Relaxed structures: MgCd2Zn2O5

In MgCd2Zn2O5, one Zn atom in 10 was replaced by Al, Cu or Hg. All runs used one cell of 50 atoms, in which the atoms and the lattice relaxed.

MgCd2Zn2O5 (I-4m2), relaxed in r2SCAN:
{"group": "I-4m2", "cell": {"a": 3.338, "c": 24.109}, "sites": [["Cd", "4e", 0, 0, 0.3971], ["Mg", "2a", 0, 0, 0], ["O", "2c", 0, 0.5, 0.25], ["O", "4f", 0, 0.5, 0.0442], ["O", "4f", 0, 0.5, 0.6615], ["Zn", "4e", 0, 0, 0.2058]]}

MgCd2Zn2O5 (I-4m2), relaxed in PBEsol:
{"group": "I-4m2", "cell": {"a": 3.337, "c": 24.018}, "sites": [["Cd", "4e", 0, 0, 0.397], ["Mg", "2a", 0, 0, 0], ["O", "2c", 0, 0.5, 0.25], ["O", "4f", 0, 0.5, 0.0446], ["O", "4f", 0, 0.5, 0.6614], ["Zn", "4e", 0, 0, 0.2057]]}

Al substituting for Zn in MgCd2Zn2O5 (I-4m2), 1 in 10, relaxed in r2SCAN:
50
Lattice="3.3266 6.6476 0 6.6528 -3.3236 0 4.9897 1.662 -12.1074" pbc="T T T"
Mg 8.316 4.986 -12.101
O 6.653 1.662 -11.039
O 9.979 1.666 -11.046
O 6.651 4.988 -11.034
O 9.982 4.983 -11.034
O 13.306 4.982 -11.046
Cd 6.634 0.001 -9.613
Cd 9.979 0 -9.628
Cd 6.672 3.323 -9.613
Cd 9.989 3.321 -9.612
Cd 6.643 6.651 -9.612
O 8.314 -0.006 -8.194
O 4.992 3.33 -8.194
O 8.335 3.314 -8.165
O 11.643 3.324 -8.152
O 8.297 6.658 -8.165
Zn 8.303 -1.656 -7.127
Zn 8.301 1.65 -7.136
Zn 5.005 1.674 -7.136
Zn 5.002 4.98 -7.127
Zn 8.316 4.986 -7.112
O 9.975 1.508 -5.969
O 6.653 1.662 -6.033
O 3.331 1.817 -5.969
O 6.647 5.016 -6.027
O 9.985 4.956 -6.027
Zn 6.682 -0.012 -4.989
Al 9.979 0 -4.991
Zn 6.624 3.336 -4.989
Zn 9.958 3.296 -4.961
Zn 6.674 6.676 -4.961
O 8.484 -0.007 -4.013
O 4.822 3.331 -4.013
O 5.029 0.023 -3.918
O 8.277 3.301 -3.918
O 4.99 6.648 -3.929
Cd 8.316 -1.663 -2.498
Cd 8.322 1.645 -2.492
Cd 4.983 1.679 -2.492
Cd 4.99 4.987 -2.498
Cd 8.316 4.986 -2.502
O 6.66 -1.656 -1.09
O 3.323 1.668 -1.081
O 6.653 1.662 -1.095
O 3.33 4.98 -1.081
O 6.646 4.98 -1.09
Mg 0.002 0.001 -0.005
Mg 3.324 -0.001 -0.005
Mg 6.654 0.001 -0.003
Mg 6.652 3.323 -0.003

Al substituting for Zn in MgCd2Zn2O5 (I-4m2), 1 in 10, relaxed in PBEsol:
50
Lattice="3.3264 6.6464 0 6.6525 -3.323 0 4.9895 1.6617 -12.0579" pbc="T T T"
Mg 8.316 4.985 -12.049
O 6.653 1.662 -10.985
O 9.979 1.665 -10.993
O 6.65 4.987 -10.98
O 9.982 4.983 -10.98
O 13.305 4.981 -10.993
Cd 6.635 0.001 -9.572
Cd 9.979 0 -9.587
Cd 6.671 3.322 -9.572
Cd 9.988 3.32 -9.572
Cd 6.643 6.65 -9.572
O 8.315 -0.006 -8.163
O 4.991 3.33 -8.163
O 8.334 3.314 -8.136
O 11.642 3.323 -8.124
O 8.298 6.656 -8.136
Zn 8.302 -1.656 -7.101
Zn 5.005 1.673 -7.11
Zn 8.3 1.65 -7.11
Zn 5.003 4.979 -7.101
Zn 8.316 4.985 -7.087
O 6.653 1.662 -6.009
O 6.648 5.015 -6.004
O 9.984 4.955 -6.004
O 9.975 1.516 -5.948
O 3.331 1.808 -5.948
Zn 6.68 -0.012 -4.967
Al 9.979 0 -4.968
Zn 6.625 3.336 -4.967
Zn 9.958 3.297 -4.937
Zn 6.674 6.673 -4.937
O 8.474 -0.007 -3.99
O 4.831 3.33 -3.99
O 5.028 0.021 -3.899
O 8.277 3.302 -3.899
O 4.99 6.646 -3.909
Cd 8.318 -1.664 -2.488
Cd 8.323 1.647 -2.483
Cd 4.982 1.677 -2.483
Cd 4.987 4.988 -2.488
Cd 8.316 4.985 -2.493
O 6.66 -1.656 -1.094
O 3.323 1.667 -1.082
O 6.653 1.662 -1.1
O 3.329 4.979 -1.082
O 6.645 4.979 -1.094
Mg 0.002 0.002 -0.005
Mg 3.324 -0.002 -0.005
Mg 6.654 0.002 -0.004
Mg 6.651 3.322 -0.004

Cu substituting for Zn in MgCd2Zn2O5 (I-4m2), 1 in 10, spin-polarized, relaxed in r2SCAN:
50
Lattice="3.3654 6.7305 0 6.7294 -3.3646 0 5.0474 1.683 -11.8508" pbc="T T T"
Mg 8.412 5.048 -11.844
O 6.73 1.683 -10.798
O 10.093 1.688 -10.817
O 6.728 5.045 -10.795
O 13.461 5.044 -10.817
O 10.097 5.052 -10.795
Cd 6.745 0.005 -9.39
Cd 10.094 0.001 -9.425
Cd 6.715 3.361 -9.39
Cd 10.102 3.362 -9.405
Cd 6.722 6.734 -9.405
O 8.436 -0.007 -7.998
O 8.417 3.349 -8.015
O 5.024 3.373 -7.998
O 11.777 3.366 -7.995
O 8.408 6.747 -8.015
Zn 8.412 5.048 -6.99
Zn 8.427 -1.684 -6.936
Zn 5.025 1.691 -6.945
Zn 8.434 1.675 -6.945
Zn 5.032 5.05 -6.936
O 3.364 1.647 -5.856
O 6.73 1.683 -5.948
O 10.095 1.719 -5.856
O 6.739 5.045 -5.939
O 10.086 5.052 -5.939
Zn 6.692 0.005 -4.907
Cu 10.094 0.001 -4.919
Zn 6.768 3.361 -4.907
Zn 10.097 3.408 -4.85
Zn 6.728 6.689 -4.85
O 8.384 0.002 -3.908
O 5.075 3.364 -3.908
O 5.045 -0.012 -3.817
O 8.414 3.378 -3.817
O 5.048 6.731 -3.809
Cd 8.422 -1.648 -2.467
Cd 5.045 1.708 -2.473
Cd 8.414 1.658 -2.473
Cd 5.037 5.014 -2.467
Cd 8.412 5.048 -2.413
O 3.37 1.695 -1.06
O 6.73 1.683 -1.067
O 3.36 5.036 -1.06
O 6.75 -1.682 -1.047
O 6.709 5.048 -1.047
Mg 3.357 0.009 -0.01
Mg 6.734 0.005 -0.007
Mg 6.725 3.362 -0.007
Mg 3.373 6.722 -0.01

Cu substituting for Zn in MgCd2Zn2O5 (I-4m2), 1 in 10, spin-polarized, relaxed in PBEsol:
50
Lattice="3.3639 6.7203 0 6.7265 -3.3596 0 5.0452 1.6804 -11.8152" pbc="T T T"
Mg 8.409 5.041 -11.808
O 6.727 1.681 -10.761
O 10.089 1.687 -10.777
O 6.725 5.038 -10.755
O 10.092 5.044 -10.755
O 13.455 5.035 -10.777
Cd 6.737 0.006 -9.362
Cd 10.09 0.001 -9.397
Cd 6.716 3.355 -9.362
Cd 10.101 3.358 -9.373
Cd 6.717 6.723 -9.373
O 8.43 -0.008 -7.982
O 8.415 3.341 -7.992
O 5.024 3.369 -7.982
O 11.772 3.361 -7.967
O 8.402 6.74 -7.992
Zn 8.409 5.041 -6.975
Zn 8.425 -1.676 -6.918
Zn 5.021 1.694 -6.928
Zn 8.433 1.667 -6.928
Zn 5.029 5.037 -6.918
O 6.727 1.681 -5.931
O 6.737 5.038 -5.922
O 10.081 5.044 -5.922
O 3.363 1.657 -5.837
O 10.091 1.704 -5.837
Zn 6.684 0.005 -4.89
Cu 10.09 0.001 -4.863
Zn 6.77 3.356 -4.89
Zn 10.094 3.398 -4.837
Zn 6.723 6.683 -4.837
O 8.377 0.002 -3.897
O 5.077 3.359 -3.897
O 5.04 -0.01 -3.805
O 8.414 3.371 -3.805
O 5.046 6.72 -3.799
Cd 8.417 -1.648 -2.46
Cd 5.043 1.705 -2.465
Cd 8.411 1.656 -2.465
Cd 5.037 5.009 -2.46
Cd 8.409 5.041 -2.409
O 6.747 -1.679 -1.054
O 3.368 1.693 -1.068
O 6.727 1.681 -1.074
O 3.359 5.028 -1.068
O 6.707 5.04 -1.054
Mg 3.357 0.009 -0.01
Mg 6.732 0.005 -0.006
Mg 6.722 3.356 -0.006
Mg 3.371 6.712 -0.01

Hg substituting for Zn in MgCd2Zn2O5 (I-4m2), 1 in 10, relaxed in r2SCAN:
50
Lattice="3.3617 6.7099 0 6.7222 -3.3543 0 5.042 1.6778 -12.1016" pbc="T T T"
Mg 8.41 1.683 -12.083
Mg 11.763 1.669 -12.081
Mg 11.766 5.042 -12.081
Mg 8.397 8.383 -12.083
O 6.723 1.678 -11.038
O 10.083 1.675 -11.022
O 6.729 5.025 -11.043
O 10.077 5.041 -11.043
O 13.446 5.036 -11.022
Cd 6.743 0 -9.629
Cd 10.084 0.001 -9.609
Cd 6.702 3.356 -9.629
Cd 10.067 3.363 -9.63
Cd 6.74 6.703 -9.63
O 11.765 3.356 -8.259
O 8.407 0.011 -8.202
O 5.038 3.345 -8.202
O 8.381 3.372 -8.236
O 8.426 6.694 -8.236
Zn 8.378 -1.689 -7.176
Zn 5.057 1.655 -7.164
Zn 8.388 1.701 -7.164
Zn 5.067 5.045 -7.176
Zn 8.403 5.033 -7.158
O 3.352 1.501 -6.177
O 10.093 1.855 -6.177
O 6.723 1.678 -6.074
O 6.727 4.987 -6.086
O 10.08 5.079 -6.086
Zn 6.626 0.018 -4.994
Zn 6.819 3.338 -4.994
Zn 10.118 3.429 -4.995
Zn 6.689 6.637 -4.995
Hg 10.084 0.001 -4.886
O 4.97 -0.011 -3.904
O 8.475 3.367 -3.904
O 5.042 6.71 -3.899
O 8.14 0.012 -3.743
O 5.306 3.343 -3.743
Cd 8.403 5.033 -2.476
Cd 8.382 -1.716 -2.437
Cd 5.068 1.61 -2.437
Cd 8.377 1.746 -2.437
Cd 5.063 5.072 -2.437
O 3.361 1.673 -1.063
O 3.362 5.037 -1.063
O 6.698 -1.688 -1.038
O 6.723 1.678 -1.01
O 6.747 5.043 -1.038
Mg 3.361 3.355 -0.005

Hg substituting for Zn in MgCd2Zn2O5 (I-4m2), 1 in 10, relaxed in PBEsol:
50
Lattice="3.3604 6.7085 0 6.7202 -3.3539 0 5.0403 1.6773 -12.0489" pbc="T T T"
Mg 8.407 1.683 -12.031
Mg 11.759 1.668 -12.029
Mg 11.762 5.041 -12.029
Mg 8.394 8.38 -12.031
O 6.72 1.677 -10.981
O 10.08 1.675 -10.966
O 6.727 5.025 -10.986
O 10.074 5.038 -10.986
O 13.441 5.034 -10.966
Cd 6.74 -0.001 -9.586
Cd 10.08 0 -9.568
Cd 6.701 3.356 -9.586
Cd 10.065 3.362 -9.586
Cd 6.736 6.702 -9.586
O 8.404 0.01 -8.169
O 5.036 3.345 -8.169
O 8.379 3.37 -8.201
O 11.761 3.355 -8.223
O 8.422 6.693 -8.201
Zn 8.376 -1.688 -7.146
Zn 5.055 1.657 -7.135
Zn 8.386 1.698 -7.135
Zn 5.064 5.043 -7.146
Zn 8.401 5.032 -7.129
O 3.352 1.503 -6.148
O 10.089 1.851 -6.148
O 6.725 4.987 -6.059
O 10.076 5.077 -6.059
O 6.72 1.677 -6.048
Zn 6.627 0.017 -4.971
Zn 6.813 3.337 -4.971
Zn 10.112 3.426 -4.969
Zn 6.689 6.637 -4.969
Hg 10.08 0 -4.861
O 4.972 -0.012 -3.884
O 8.468 3.366 -3.884
O 5.04 6.709 -3.881
O 8.144 0.011 -3.727
O 5.297 3.343 -3.727
Cd 8.401 5.032 -2.465
Cd 8.38 -1.717 -2.429
Cd 5.064 1.611 -2.429
Cd 8.376 1.744 -2.429
Cd 5.061 5.071 -2.429
O 3.359 1.673 -1.067
O 3.361 5.035 -1.067
O 6.697 -1.688 -1.042
O 6.72 1.677 -1.015
O 6.744 5.043 -1.042
Mg 3.36 3.354 -0.005
